Relaxed structures: NbWReS6

In a sheet of NbWReS6, every Re atom was replaced by Zr, Mo or Ta. Each began in the structure of NbWReS6, and the atoms and the in-plane lattice relaxed within its symmetry.

A sheet of NbWTaS6, relaxed in PBE (VASP):
9
Lattice="8.561 -1.6454 0 0 3.2909 0 0 0 16.2325" pbc="T T F"
S 7.568 0 6.539
S 4.827 1.645 6.544
S 1.931 0 6.579
Nb 3.893 0 8.116
Ta 0.868 1.645 8.116
W 6.68 1.645 8.116
S 1.931 0 9.653
S 7.568 0 9.694
S 4.827 1.645 9.688

A sheet of NbWZrS6, held on the lattice of NbWReS6, relaxed in PBE (VASP):
9
Lattice="8.3235 -1.6033 0 0 3.2065 0 0 0 16.2047" pbc="T T F"
S 1.96 0 6.457
S 7.298 0 6.52
S 4.649 1.603 6.466
Nb 3.823 0 8.103
Zr 0.946 1.603 8.103
W 6.401 1.603 8.103
S 1.96 0 9.749
S 7.298 0 9.686
S 4.649 1.603 9.74
